Relaxed structures: TiNi3Ge2

In TiNi3Ge2, every Ti atom was replaced by Zr, Nb or Ta. Each began in the structure of TiNi3Ge2, and the atoms and the lattice relaxed within its symmetry.

ZrNi3Ge2 (P63/mmc), relaxed in PBEsol (GPAW):
{"group": "P6_3/mmc", "cell": {"a": 3.957, "c": 12.011}, "sites": [["Ge", "4f", "1/3", "2/3", 0.6087], ["Ni", "2a", 0, 0, 0], ["Ni", "4f", "1/3", "2/3", 0.095], ["Zr", "2b", 0, 0, 0.25]]}

NbNi3Ge2 (P63/mmc), relaxed in PBEsol (GPAW):
{"group": "P6_3/mmc", "cell": {"a": 4.007, "c": 10.963}, "sites": [["Ge", "4f", "1/3", "2/3", 0.5988], ["Nb", "2b", 0, 0, 0.25], ["Ni", "2a", 0, 0, 0], ["Ni", "4f", "1/3", "2/3", 0.1326]]}

TaNi3Ge2 (P63/mmc), relaxed in PBEsol (GPAW):
{"group": "P6_3/mmc", "cell": {"a": 4.008, "c": 10.957}, "sites": [["Ge", "4f", "1/3", "2/3", 0.5976], ["Ni", "2a", 0, 0, 0], ["Ni", "4f", "1/3", "2/3", 0.1346], ["Ta", "2b", 0, 0, 0.25]]}

ZrNi3Ge2 (P63/mmc), held on the lattice of TiNi3Ge2, relaxed in r2SCAN (VASP):
{"group": "P6_3/mmc", "cell": {"a": 4.005, "c": 10.86}, "sites": [["Ge", "4f", "1/3", "2/3", 0.5944], ["Ni", "2a", 0, 0, 0], ["Ni", "4f", "1/3", "2/3", 0.1255], ["Zr", "2b", 0, 0, 0.25]]}

ZrNi3Ge2 (P63/mmc), held on the lattice of TiNi3Ge2, relaxed in PBEsol (GPAW):
{"group": "P6_3/mmc", "cell": {"a": 3.999, "c": 10.779}, "sites": [["Ge", "4f", "1/3", "2/3", 0.5957], ["Ni", "2a", 0, 0, 0], ["Ni", "4f", "1/3", "2/3", 0.1265], ["Zr", "2b", 0, 0, 0.25]]}
